Computed properties of HfV2Mn3 (P4/mmm)

HfV2Mn3 was derived from HfTi2Mn3 (P4/mmm) by replacing Ti by V.

We optimised the atoms and lattice with plane-wave r2SCAN, keeping the symmetry. For comparison we relaxed it with PBEsol and the machine-learned potential MACE-MPA-0.

Computing times, on virtual CPUs of a shared AMD EPYC server
Method | k-points | One run
r2SCAN | 13×13×5 | 2 min on 1 CPU
PBEsol | 13×13×5 | 66 s on 1 CPU
r2SCAN (second run) | 13×13×5 | 86 s on 1 CPU
MACE-MPA-0 | n/a | under 1 s on 1 CPU
PBEsol+DMFT (w2dynamics) | 14×14×4 | not given
One run is the wall time to compute the 6-atom cell from scratch, at fixed geometry with those k-points, plus any analysis of its bands, orbitals and charges, which differs between methods. DMFT's k-points and times are for primitive cells, which can have fewer atoms, and one run covers its bands and all the iterations of its loop.

r2SCAN tends to overstate a metal's moments. The formation energy's elemental references include antiferromagnetic fcc Mn. The density of states is a broadened average over interpolated bands, and can be 20% or more from the value at the Fermi level itself. Bulk HfV2Mn3 was computed with parallel spins. At its relaxed geometry under PBEsol, one antiparallel start ends within 15 meV per magnetic atom, so the true order is left open. That test may not hold for r2SCAN, which finds much larger moments.

data_HfV2Mn3
_symmetry_space_group_name_H-M 'P4/mmm'
_symmetry_Int_Tables_number 123
_cell_length_a 3.056
_cell_length_b 3.056
_cell_length_c 9.693
_cell_angle_alpha 90
_cell_angle_beta 90
_cell_angle_gamma 90
loop_
_atom_site_label
_atom_site_fract_x
_atom_site_fract_y
_atom_site_fract_z
V1 0 0 0.3435
Mn1 0.5 0.5 0.5
Mn2 0.5 0.5 0.2002
Hf1 0 0 0

Property | Method and value
Formation energy (eV/atom) | PBEsol gives −0.216, MACE-MPA-0 gives −0.226
Spin moment per atom (μB) | PBEsol gives 0.09
Volume per atom (Å³) | PBEsol gives 12.66, MACE-MPA-0 gives 13.19
Bulk modulus (GPa) | PBEsol gives 218, MACE-MPA-0 gives 217
Density of states at E_F (states/eV per atom) | PBEsol gives 0.58

The hybrid HSE06 in a DFT program has no result, as its electronic state failed the program's own checks. Dynamical mean-field theory (PBEsol+DMFT in w2dynamics; U = 6 eV and J = 0.76 eV on Mn d; U = 4.9 eV and J = 0.64 eV on V d) describes the paramagnet at 600 K. Such results depend on U and J. The paramagnet is a Fermi liquid. It has a mass enhancement of 1.7 and unscreened d moments of up to 0.8 μB.

At 0 K, r2SCAN finds no imaginary vibration at the zone centre.